Computed properties of TaNbAs2Se2 (C2/c)

This crystal was modelled from TaAsTe (Immm) by replacing Te by Se, then replacing 50% of the Ta by Nb in an ordered pattern.

Method
The geometry is from r2SCAN (our DFT code, 500 eV cutoff) under symmetry constraints. Values from the hybrid HSE06 (our DFT code), PBEsol (our DFT code) and the machine-learned potential PET-OMat-S follow a separate relaxation.

Computing times, on virtual CPUs of a shared AMD EPYC server
Method | k-points | One run
r2SCAN (our DFT code) | 5×5×5 | 88 s on 1 CPU
r2SCAN (VASP) | 5×5×5 | not given
PBEsol (our DFT code) | 5×5×5 | 56 s on 1 CPU
TM (VASP) | 5×5×5 | not given
r2SCAN+SOC (our DFT code) | 5×5×5 | 99 s on 4 CPUs
HSE06 (our DFT code) | 5×5×5 | 82 s on 6 CPUs
PET-OMat-S | n/a | under 1 s on 1 CPU
One run is the wall time to compute the 12-atom cell from scratch, at fixed geometry with those k-points, plus any analysis of its bands, orbitals and charges, which differs between methods.

HSE06 tends to make a metal's bands too wide and its moments too large, so a GGA is often nearer to measurement. The density of states is a broadened average over interpolated bands, and can be 20% or more from the value at the Fermi level itself.

Structure
The crystal is monoclinic (C2/c). Its primitive cell in POSCAR format:
TaNbAs2Se2
1.0
-3.6168 5.1293 0
-3.6182 -5.1302 0
1.8091 2.5651 6.1341
As Se Nb Ta
4 4 2 2
Direct
0.1229 0.8763 0.9988
0.6229 0.3775 0.0012
0.3771 0.6237 0.0012
0.8771 0.1225 0.9988
0.2494 0.4601 0.4255
0.7506 0.9654 0.4255
0.2506 0.0399 0.5745
0.7494 0.5346 0.5745
0.5 0.8789 0.7578
0 0.6211 0.2422
0 0.3786 0.7572
0.5 0.1214 0.2428

Stability
At 0 K, PBEsol finds it unstable, with imaginary vibration at the zone centre (down to 46i cm⁻¹).

Properties
Property | r2SCAN | HSE06 | PBEsol | PET-OMat-S
Formation energy (eV/atom) | −0.664 | −0.691 | −0.617 | −0.590
Volume per atom (Å³) | 18.97 | 18.62 | 18.39 | 19.07
Bulk modulus (GPa) | n/a | n/a | n/a | 107
Density of states within 0.4 eV of E_F (states/eV per atom) | 0.51 | 0.35 | 0.61 | n/a

It has no band gap in r2SCAN, and the states at the Fermi level are mainly Nb d and Ta d. It has none in HSE06 either.